Relaxed structures: AuCu5Sn4

One point defect at a time was put into AuCu5Sn4: Cu vacancy (next to 4 Cu and 6 Sn); Sn vacancy (next to 2 Au, 6 Cu and 2 Sn); H interstitial. The perfect cell has 30 atoms. Its lattice was held, and the atoms relaxed.

AuCu5Sn4 (P1), relaxed in r2SCAN+D3(BJ)-ATM:
30
Lattice="5.2716 4.0889 0.2363 0.3418 4.0889 8.205 5.2716 -8.1777 0.2363" pbc="T T T"
Sn 1.474 -2.044 0.095
Sn 6.746 -6.133 0.331
Sn 6.746 -2.044 0.331
Cu 5.333 -4.088 1.447
Cu 5.333 0.001 1.447
Cu 5.333 4.09 1.447
Cu 2.758 0.001 1.671
Cu 8.03 -4.088 1.908
Cu 8.03 0.001 1.908
Cu 1.333 2.045 2.6
Cu 6.604 -2.044 2.837
Cu 6.604 2.045 2.837
Sn 4.041 -2.042 2.939
Sn 4.041 2.046 2.939
Sn 9.313 -2.042 3.175
Sn 1.868 0.002 4.188
Sn 7.14 -4.087 4.425
Sn 7.14 0.002 4.425
Au 5.373 -2.045 5.42
Au 5.373 2.044 5.42
Au 5.373 6.133 5.42
Cu 2.822 2.042 5.86
Cu 8.093 -2.046 6.096
Cu 8.093 2.042 6.096
Cu 1.404 4.088 6.714
Cu 6.676 -0.001 6.95
Cu 6.676 4.088 6.95
Sn 4.126 -0.003 7.288
Sn 4.126 4.086 7.288
Sn 9.397 -0.003 7.524

A neutral Cu vacancy (next to 4 Cu and 6 Sn) in AuCu5Sn4 (P1), 30-atom cell, relaxed in r2SCAN:
29
Lattice="5.2955 4.1088 0.2401 0.3476 4.1088 8.242 5.2955 -8.2176 0.2401" pbc="T T T"
Sn 6.783 -2.022 0.444
Cu 5.339 0.069 1.403
Cu 5.365 -4.162 1.524
Cu 5.333 4.063 1.509
Cu 2.787 0.018 1.679
Cu 8.077 -0.01 1.968
Cu 1.24 1.893 2.553
Cu 6.581 2.023 2.843
Sn 4.043 -2.046 2.929
Cu 6.591 -1.846 2.947
Sn 3.988 2.15 2.948
Sn 9.27 -2.202 3.199
Sn 7.036 -4.149 4.089
Sn 1.887 -0.035 4.248
Sn 7.229 0.079 4.586
Au 5.419 6.186 5.445
Au 5.414 -2.062 5.464
Au 5.407 2.044 5.469
Cu 2.841 2.029 5.834
Cu 8.158 -2.018 6.11
Cu 8.159 2.072 6.241
Cu 1.503 4.108 6.453
Cu 6.739 4.114 7.054
Cu 6.821 0.014 7.182
Sn 4.198 0.011 7.326
Sn 4.153 4.109 7.255
Sn 9.554 -0.009 7.628
Sn 1.851 2.137 8.307
Sn 7.082 -2.176 8.526

A neutral Cu vacancy (next to 4 Cu and 6 Sn) in AuCu5Sn4 (P1), 30-atom cell, relaxed in PBEsol:
29
Lattice="5.2348 4.086 0.195 0.2743 4.0862 8.2195 5.235 -8.1721 0.1948" pbc="T T T"
Sn 6.662 -2.044 0.387
Cu 5.275 0.073 1.371
Cu 5.288 -4.159 1.498
Cu 5.269 4.033 1.515
Cu 2.731 0.021 1.636
Cu 7.947 0.004 1.854
Cu 1.231 1.882 2.541
Cu 6.496 2.008 2.756
Sn 3.988 -2.027 2.857
Cu 6.514 -1.801 2.89
Sn 3.925 2.139 2.943
Sn 9.146 -2.205 3.096
Sn 6.88 -4.11 4.008
Sn 1.844 -0.059 4.223
Sn 7.169 0.103 4.506
Au 5.317 -2.008 5.405
Au 5.323 6.13 5.394
Au 5.325 2.019 5.461
Cu 2.761 2.029 5.779
Cu 8.014 -2.012 6.016
Cu 8.03 2.051 6.192
Cu 1.423 4.097 6.394
Cu 6.618 4.08 6.976
Cu 6.679 -0.003 7.068
Sn 4.045 4.091 7.211
Sn 4.086 0.017 7.286
Sn 9.382 -0.023 7.566
Sn 1.702 2.142 8.238
Sn 6.899 -2.167 8.44

A neutral Cu vacancy (next to 4 Cu and 6 Sn) in AuCu5Sn4 (P1), 30-atom cell, relaxed in r2SCAN+D3(BJ)-ATM:
29
Lattice="5.2716 4.0889 0.2363 0.3418 4.0889 8.205 5.2716 -8.1777 0.2363" pbc="T T T"
Sn 6.757 -2.024 0.429
Cu 5.316 0.063 1.399
Cu 5.349 -4.134 1.536
Cu 5.308 4.046 1.484
Cu 2.774 0.019 1.665
Cu 8.042 -0.006 1.943
Cu 1.235 1.891 2.549
Cu 6.545 2.019 2.826
Sn 4.022 -2.03 2.927
Cu 6.562 -1.85 2.922
Sn 3.966 2.152 2.932
Sn 9.225 -2.204 3.166
Sn 7.005 -4.126 4.092
Sn 1.885 -0.034 4.227
Sn 7.208 0.076 4.543
Au 5.392 -2.04 5.447
Au 5.383 2.028 5.444
Au 5.387 6.152 5.419
Cu 2.824 2.028 5.8
Cu 8.111 -2.023 6.061
Cu 8.122 2.061 6.197
Cu 1.475 4.088 6.454
Cu 6.703 4.09 7.016
Cu 6.771 0.011 7.118
Sn 4.129 4.089 7.225
Sn 4.171 0.014 7.304
Sn 9.487 -0.014 7.601
Sn 1.842 2.119 8.269
Sn 7.065 -2.146 8.492

A neutral H interstitial in AuCu5Sn4 (P1), 30-atom cell, relaxed in r2SCAN:
31
Lattice="5.2955 4.1088 0.2401 0.3476 4.1088 8.242 5.2955 -8.2176 0.2401" pbc="T T T"
Sn 1.52 -2.009 0.15
Sn 6.752 -6.07 0.319
Cu 5.405 -0.015 1.429
Cu 5.373 4.229 1.361
Cu 5.369 -4.047 1.473
Cu 2.756 0.001 1.723
Cu 8.053 -4.008 1.902
Cu 8.098 0.034 1.931
Sn 4.121 2.114 2.511
Cu 1.387 2.122 2.611
Cu 6.637 -2.016 2.797
Cu 6.675 2.069 2.911
Sn 4.08 -2.023 2.975
Sn 9.387 -2.025 3.214
Sn 1.888 0.077 4.212
Sn 7.195 -0.022 4.426
Sn 7.181 -4.05 4.459
H 3.879 2.65 4.839
Au 5.403 -2.022 5.445
Au 5.471 2.052 5.387
Au 5.434 6.214 5.454
Cu 2.868 2.1 6.023
Cu 8.152 -2.009 6.135
Cu 8.119 2.118 6.076
Cu 1.443 4.152 6.771
Cu 6.695 0.063 6.936
Cu 6.703 4.171 6.976
Sn 4.152 0.013 7.35
Sn 4.157 4.252 7.411
Sn 9.452 0.064 7.493
Sn 7.144 2.093 8.534

A neutral H interstitial in AuCu5Sn4 (P1), 30-atom cell, relaxed in PBEsol:
31
Lattice="5.2348 4.086 0.195 0.2743 4.0862 8.2195 5.235 -8.1721 0.1948" pbc="T T T"
Sn 1.462 -2.014 0.122
Cu 5.337 -0.024 1.424
Cu 5.322 4.197 1.36
Cu 5.297 -4.036 1.481
Cu 2.702 -0.007 1.671
Cu 7.944 -3.992 1.811
Cu 7.976 0.032 1.845
Sn 4.055 2.095 2.504
Cu 1.354 2.104 2.558
Cu 6.561 -2.018 2.712
Cu 6.592 2.087 2.843
Sn 4.021 -2.019 2.951
Sn 9.26 -2.022 3.143
Sn 1.882 0.104 4.181
Sn 7.058 -0.022 4.323
Sn 7.06 -4.043 4.371
H 3.787 2.755 4.826
Au 5.363 2.07 5.313
Au 5.312 -2.022 5.421
Au 5.338 6.176 5.425
Cu 8.009 -2.005 6.041
Cu 2.798 2.08 5.989
Cu 7.984 2.1 5.99
Cu 1.379 4.119 6.723
Cu 6.571 0.065 6.808
Cu 6.578 4.134 6.874
Sn 4.052 0.009 7.323
Sn 9.284 0.052 7.426
Sn 4.055 4.226 7.372
Sn 6.896 -1.943 8.446
Sn 6.936 2.066 8.427

A neutral H interstitial in AuCu5Sn4 (P1), 30-atom cell, relaxed in r2SCAN+D3(BJ)-ATM:
31
Lattice="5.2716 4.0889 0.2363 0.3418 4.0889 8.205 5.2716 -8.1777 0.2363" pbc="T T T"
Sn 1.508 -2.004 0.143
Sn 6.722 -6.041 0.312
Cu 5.377 -0.019 1.424
Cu 5.353 4.205 1.369
Cu 5.342 -4.03 1.466
Cu 2.743 -0.001 1.704
Cu 8.02 -3.991 1.886
Cu 8.057 0.031 1.908
Sn 4.1 2.098 2.517
Cu 1.376 2.11 2.6
Cu 6.605 -2.008 2.783
Cu 6.643 2.063 2.892
Sn 4.06 -2.018 2.963
Sn 9.342 -2.016 3.2
Sn 1.895 0.077 4.191
Sn 7.154 -4.032 4.433
Sn 7.167 -0.02 4.398
H 3.852 2.694 4.818
Au 5.38 -2.014 5.425
Au 5.434 2.044 5.35
Au 5.411 6.182 5.433
Cu 2.853 2.091 5.988
Cu 8.081 2.102 6.039
Cu 8.116 -2 6.099
Cu 1.428 4.131 6.739
Cu 6.659 0.062 6.896
Cu 6.665 4.143 6.938
Sn 4.128 0.014 7.312
Sn 4.133 4.227 7.377
Sn 9.403 0.062 7.467
Sn 7.107 2.079 8.489
